Trigonal La3Ga6Si5Ge from first principles

This crystal was modelled from LaGa2Ge2 (P-3m1) by replacing 83.3% of the Ge by Si in an ordered pattern.

How was it computed?
Structure relaxed by r2SCAN in our DFT code. Relaxed separately: the hybrid HSE06 (our DFT code), PBEsol (our DFT code) and the machine-learned potential PET-OMat-S.

Computing times, on virtual CPUs of a shared AMD EPYC server
Method | k-points | One run
r2SCAN (our DFT code) | 6×6×6 | 3.4 min on 1 CPU
r2SCAN (GPAW) | 6×6×6 | not given
PBEsol (our DFT code) | 6×6×6 | 2.2 min on 1 CPU
r2SCAN+D3(BJ)+SOC (our DFT code) | 6×6×6 | 2.8 min on 4 CPUs
HSE06 (our DFT code) | 6×6×6 | 2 min on 12 CPUs
PET-OMat-S | n/a | under 1 s on 1 CPU
One run is the wall time to compute the 15-atom cell from scratch, at fixed geometry with those k-points, plus any analysis of its bands, orbitals and charges, which differs between methods.

HSE06 tends to make a metal's bands too wide and its moments too large, so a GGA is often nearer to measurement. The density of states is a broadened average over interpolated bands, and can be 20% or more from the value at the Fermi level itself.

What does the calculation predict?
Property | Method and value
Formation energy (eV/atom) | r2SCAN gives −0.420, HSE06 gives −0.418, PBEsol gives −0.404, PET-OMat-S gives −0.390
Volume per atom (Å³) | r2SCAN gives 21.99, HSE06 gives 21.97, PBEsol gives 21.37, PET-OMat-S gives 22.32
Bulk modulus (GPa) | PET-OMat-S gives 61
Density of states within 0.4 eV of E_F (states/eV per atom) | r2SCAN gives 0.33, HSE06 gives 0.28, PBEsol gives 0.37

It has no band gap in r2SCAN. It has none in HSE06 either.

What is known of its stability?
At 0 K, PET-OMat-S finds no imaginary vibration at the zone centre.

Where are the atoms?
The crystal is trigonal (R3). Its primitive cell in POSCAR format:
La3Ga6Si5Ge
1.0
-6.4814 3.742 0
0 -7.4841 0
4.3209 0 6.8005
Ga Si Ge La
6 5 1 3
Direct
0.2287 0.7783 0.3514
0.5677 0.456 0.3514
0.9064 0.1171 0.3514
0.1004 0.8835 0.6506
0.4339 0.5503 0.6508
0.7695 0.2181 0.6542
0.4781 0.9057 0.7176
0.8119 0.5729 0.7176
0.1452 0.239 0.7176
0.854 0.7603 0.281
0.1874 0.427 0.2811
0.5196 0.0931 0.2794
0.998 0.9996 0.9986
0.3323 0.6651 0.9986
0.6668 0.3339 0.9986